Relaxed structures: Cr2Al

The amount of Si in Cr2Al was varied, by putting it in place of one Al atom in cells of 27 and 15 atoms. In each cell the atoms and the lattice relaxed.

Si substituting for Al in Cr2Al (I4/mmm), 11.1% Si, relaxed in PBEsol (GPAW):
{"group": "I4/mmm", "cell": {"a": 8.766, "c": 8.512}, "sites": [["Al", "8h", 0.1663, 0.1663, 0.5], ["Al", "8i", 0, 0.3363, 0], ["Cr", "4e", 0, 0, 0.3122], ["Cr", "16m", 0.1648, 0.1648, 0.1799], ["Cr", "16n", 0, 0.3326, 0.3148], ["Si", "2a", 0, 0, 0]]}

Si substituting for Al in Cr2Al (I4/mmm), 20% Si, relaxed in PBEsol (GPAW):
{"group": "I4/m", "cell": {"a": 6.526, "c": 8.464}, "sites": [["Al", "8h", 0.0968, 0.2992, 0.5], ["Cr", "4e", 0, 0, 0.3138], ["Cr", "16i", 0.0989, 0.2964, 0.1812], ["Si", "2a", 0, 0, 0]]}
